Relaxed structures: VGeO4

The V and Ge atoms of VGeO4 were arranged in different patterns on the sites that they share. All patterns used one cell of 24 atoms with 8 of these sites, and the atoms and the lattice relaxed.

VGeO4 (Pmmn), spin-polarized, relaxed in PBEsol:
{"group": "Pmmn", "origin": 2, "cell": {"a": 6.26, "b": 6.267, "c": 5.864}, "sites": [["Ge", "2a", 0.25, 0.25, 0.2528], ["Ge", "2b", 0.25, 0.75, 0.5027], ["O", "4e", 0.25, 0.5533, 0.7492], ["O", "4e", 0.25, 0.5559, 0.2528], ["O", "4f", 0.0546, 0.25, 0.0058], ["O", "4f", 0.0547, 0.25, 0.4985], ["V", "2a", 0.25, 0.25, 0.7511], ["V", "2b", 0.25, 0.75, 0.0031]]}

VGeO4 (Cmmm), spin-polarized, relaxed in r2SCAN:
{"group": "Cmmm", "cell": {"a": 6.334, "b": 6.364, "c": 2.853}, "sites": [["Ge", "2d", 0, 0, 0.5], ["O", "4g", 0.1932, 0, 0], ["O", "4j", 0, 0.3002, 0.5], ["V", "2b", 0, 0.5, 0]]}

VGeO4 (Pmmm), spin-polarized, relaxed in r2SCAN:
{"group": "Pmmm", "cell": {"a": 2.852, "b": 6.331, "c": 6.354}, "sites": [["Ge", "1d", 0.5, 0, 0.5], ["Ge", "1g", 0, 0.5, 0.5], ["O", "2m", 0, 0.2993, 0], ["O", "2n", 0, 0.1942, 0.5], ["O", "2s", 0.5, 0, 0.1998], ["O", "2t", 0.5, 0.5, 0.3078], ["V", "1a", 0, 0, 0], ["V", "1f", 0.5, 0.5, 0]]}

VGeO4 (Pmmm), spin-polarized, relaxed in PBEsol:
{"group": "Pmmm", "cell": {"a": 2.848, "b": 6.343, "c": 6.361}, "sites": [["Ge", "1d", 0.5, 0, 0.5], ["Ge", "1g", 0, 0.5, 0.5], ["O", "2m", 0, 0.301, 0], ["O", "2n", 0, 0.1945, 0.5], ["O", "2s", 0.5, 0, 0.1985], ["O", "2t", 0.5, 0.5, 0.3065], ["V", "1a", 0, 0, 0], ["V", "1f", 0.5, 0.5, 0]]}
